Crystal record: LiLaTi2O6 (P4/mmm)

This crystal was built from NaLaTi2O6 (P4/mmm; itself made from SrTiO3 by substitution) by replacing Na by Li.

Method
Structure relaxed by PBEsol in a DFT program. Also run on that structure: the hybrid HSE03. Relaxed separately: the machine-learned potential SevenNet-l3i5 and r2SCAN.

Computing times, on virtual CPUs of a shared Intel Xeon (Granite Rapids) server
Method | k-points | One run
PBEsol | 7×7×3 | 20 s on 1 CPU
r2SCAN | 7×7×3 | 20 s on 1 CPU
HSE03 | 4×4×2 | 89 s on 1 CPU
SevenNet-l3i5 | n/a | 1 s on 1 CPU
One run is the wall time to compute the 10-atom cell from scratch, at fixed geometry with those k-points, plus any analysis of its bands, orbitals and charges, which differs between methods.

A machine-learned potential finds that this structure, once disturbed, distorts and gains at least 14 meV per atom.

Structure
Tetragonal, P4/mmm (No. 123), with a = 3.834 Å, c = 7.785 Å
O 4i (0, 1/2, 0.266), 1c (1/2, 1/2, 0), 1d (1/2, 1/2, 1/2)
Li 1a (0, 0, 0)
Ti 2h (1/2, 1/2, 0.240)
La 1b (0, 0, 1/2)

Stability
At 0 K, PBEsol finds it unstable, with imaginary vibration at the zone centre (down to 209i cm⁻¹).

Properties
Property | PBEsol | HSE03 | SevenNet-l3i5 | r2SCAN
Band gap (eV) | 2.02 | 3.28 | n/a | 2.45
Formation energy (eV/atom) | −3.096 | n/a | −3.008 | −3.284
Volume per atom (Å³) | 11.44 | n/a | 11.85 | 11.59
Bulk modulus (GPa) | 194 | n/a | 178 | n/a
Shear modulus (GPa) | 91 | n/a | 81 | n/a
Debye temperature from elasticity (K) | 636 | n/a | 604 | n/a
Highest TO phonon at Γ (cm⁻¹) | 794 | n/a | 772 | n/a

In PBEsol the gap is indirect; the valence edge is mainly O p; the conduction edge is mainly Ti d.

Experiment
The measured lattice constant a is 3.8811 Å (Zhang et al., 2020), while PBEsol gives 3.834 Å. The measured lattice constant c is 7.7591 Å (Zhang et al., 2020), while PBEsol gives 7.785 Å.